Trigonal Sn4Ge9Si3 from first principles

The starting structure is that of Ge (P6_3/mmc), with 3/16 of the Ge replaced by Si and 1/4 of the Ge replaced by Sn in one ordered arrangement.

PBEsol: plane-wave DFT (our DFT code), gave the structure
PET-MAD-S 1.6: machine-learned potential, relaxed for itself

Computing times, on virtual CPUs of a shared Intel Xeon (Granite Rapids) server
Method | k-points | One run
PBEsol (our DFT code) | 9×9×1 | 3.9 min on 1 CPU
MS2 (VASP) | 9×9×1 | not given
PET-MAD-S 1.6 | n/a | under 1 s on 1 CPU
One run is the wall time to compute the 16-atom cell from scratch, at fixed geometry with those k-points, plus any analysis of its bands, orbitals and charges, which differs between methods.

The density of states is a broadened average over interpolated bands, and can be 20% or more from the value at the Fermi level itself.

data_Sn4Ge9Si3
_symmetry_space_group_name_H-M 'P3m1'
_symmetry_Int_Tables_number 156
_cell_length_a 4.111
_cell_length_b 4.111
_cell_length_c 27.308
_cell_angle_alpha 90
_cell_angle_beta 90
_cell_angle_gamma 120
loop_
_atom_site_label
_atom_site_fract_x
_atom_site_fract_y
_atom_site_fract_z
Si1 0.3333 0.6667 0.1764
Si2 0.3333 0.6667 0.6591
Si3 0.3333 0.6667 0.5721
Ge1 0 0 0.3073
Ge2 0 0 0.4554
Ge3 0 0 0.0591
Ge4 0.6667 0.3333 0.3359
Ge5 0.6667 0.3333 0.4268
Ge6 0.3333 0.6667 0.0877
Ge7 0 0 0.6855
Ge8 0 0 0.5455
Ge9 0.6667 0.3333 0.8188
Sn1 0 0 0.2106
Sn2 0 0 0.7823
Sn3 0 0 0.9631
Sn4 0.6667 0.3333 0.9145

At 0 K, PET-MAD-S 1.6 finds no imaginary vibration in a supercell of 64 atoms. In PBEsol it is unstable against its elements.

Method | Formation energy (eV/atom) | Volume per atom (Å³) | Bulk modulus (GPa) | Density of states within 0.4 eV of E_F (states/eV per atom)
PBEsol | 0.093 | 24.98 | n/a | 0.13
PET-MAD-S 1.6 | 0.097 | 25.32 | 57 | n/a

It has no band gap in PBEsol.